Relaxed structures: Pt6GaSn

In Pt6GaSn, one Sn atom in 4 was replaced by As, In or Sb. All runs used one cell of 32 atoms, in which the atoms and the lattice relaxed.

As substituting for Sn in Pt6GaSn (P4/mmm), 1 in 4, relaxed in PBE (VASP):
32
Lattice="0 8.006 0.0032 -7.9879 0 0 3.994 -3.9998 7.9957" pbc="T T T"
Pt 0 6.167 1.791
Pt -3.994 2.035 1.855
Pt -6.044 4.001 2.032
Pt -1.944 4.001 2.032
Pt -5.93 0.014 2.099
Pt -2.058 0.014 2.099
Pt -3.994 5.952 2.242
Pt 0 1.985 2.314
Pt -1.769 -1.984 3.971
Pt 1.769 -1.984 3.971
Ga -3.994 0.027 3.993
Ga 0 -0.015 4.01
Pt -5.769 2.027 4.012
Pt -2.219 2.027 4.012
Ga -3.994 3.99 3.976
Ga 0 4.026 3.99
Pt -3.994 -2.007 5.667
Pt 0 1.96 5.746
Pt -2.041 -0.003 5.948
Pt 2.041 -0.003 5.948
Pt -1.949 4.017 5.896
Pt 1.949 4.017 5.896
Pt 0 -1.977 6.133
Pt -3.994 2.134 6.182
Sn 0 -3.989 7.993
Pt -2.275 -2.14 7.994
Pt 2.275 -2.14 7.994
Sn -3.994 0.008 7.992
Sn 0 -0.023 7.988
Pt -1.815 1.994 7.991
Pt 1.815 1.994 7.991
As -3.994 3.961 7.966

In substituting for Sn in Pt6GaSn (P4/mmm), 1 in 4, relaxed in PBE (VASP):
{"group": "I4/mmm", "cell": {"a": 8.003, "c": 15.984}, "sites": [["Ga", "4d", 0, 0.5, 0.25], ["Ga", "4e", 0, 0, 0.2489], ["In", "2a", 0, 0, 0], ["Pt", "8f", 0.25, 0.25, 0.25], ["Pt", "8h", 0.2492, 0.2492, 0.5], ["Pt", "16n", 0, 0.2499, 0.3701], ["Pt", "16n", 0, 0.2501, 0.1293], ["Sn", "2b", 0, 0, 0.5], ["Sn", "4c", 0, 0.5, 0]]}

Sb substituting for Sn in Pt6GaSn (P4/mmm), 1 in 4, relaxed in PBE (VASP):
32
Lattice="0 8.0145 0.0001 -8.0145 0 0 4.0072 -4.0072 8.008" pbc="T T T"
Sn -0.006 4.005 0.009
Pt -6.169 -0.002 2.058
Pt -1.858 -0.002 2.058
Pt -4.013 1.862 2.057
Pt -0.006 2.155 2.099
Pt -5.878 4.005 2.077
Pt -2.148 4.005 2.077
Pt -0.006 5.856 2.1
Pt -4.013 6.148 2.056
Pt -5.999 -1.988 4.002
Pt -2.028 -1.988 4.002
Ga -4.013 -0.002 4.002
Ga -0.006 -0.002 4.009
Pt -6 1.984 4.002
Pt -2.027 1.984 4.002
Ga -4.013 4.005 3.994
Ga -0.006 4.005 4.002
Pt -4.013 -2.158 5.945
Pt -0.006 -1.867 5.925
Pt -2.149 -0.002 5.946
Pt 2.137 -0.002 5.946
Pt -0.006 1.863 5.926
Pt -4.013 2.153 5.945
Pt -1.856 4.005 5.904
Pt 1.844 4.005 5.904
Pt -2.013 -2.009 8.006
Pt 2.001 -2.009 8.006
Sn -0.006 -0.002 8.006
Pt -2.014 2.006 8.006
Pt 2.002 2.006 8.006
Sn -0.006 4.005 7.994
Sb 4.001 4.006 8.006
